Computed properties of NiSnS2 (P-3m1)

NiSnS2 was derived from PdPtTe2 (P-3m1; itself made from PdTe by substitution) by replacing Te by S, then replacing Pd by Ni, then replacing Pt by Sn.

Structure relaxed by PBEsol in the program VASP. Relaxed separately: the machine-learned potential MACE-MPA-0.

Computing times, on virtual CPUs of a shared server
Method | k-points | One run
PBEsol (VASP) | 11×11×7 | 74 s on 1 CPU
LAK (VASP) | 11×11×7 | 9.9 min on 1 CPU
MACE-MPA-0 | n/a | under 1 s on 1 CPU
One run is the wall time to compute the 4-atom cell from scratch, at fixed geometry with those k-points, plus any analysis of its bands, orbitals and charges, which differs between methods.

The cell's proportions changed by 24% as it relaxed. A machine-learned potential finds that this structure, once disturbed, distorts and gains at least 65 meV per atom. The density of states is a broadened average over interpolated bands, and can be 20% or more from the value at the Fermi level itself. The properties listed below are for a state with no moment on Ni. The formation energy's elemental references include the S8 molecule. The Fermi velocity is from interpolated bands, which at times puts it 10 to 20% too low.

{"space_group": "P-3m1 (No. 164)", "abc_angstrom": [3.509, 3.509, 6.456], "angles": [90, 90, 120], "sites": [["Ni", "1b", 0, 0, 0.5], ["S", "2d", 0.3333, 0.6667, 0.318], ["Sn", "1a", 0, 0, 0]]}

Formation energy (eV/atom): PBEsol gives −0.295, MACE-MPA-0 gives −0.211
Volume per atom (Å³): PBEsol gives 17.21, MACE-MPA-0 gives 18.49
Bulk modulus (GPa): MACE-MPA-0 gives 76
Density of states at E_F (states/eV per atom): PBEsol gives 0.64
Mean Fermi velocity (10⁵ m/s): PBEsol gives 5.1

It has no band gap in PBEsol, and the states at the Fermi level are mainly Ni d and S p.

At 0 K, MACE-MPA-0 finds it unstable, with imaginary vibration in a supercell of 32 atoms (down to 57i cm⁻¹).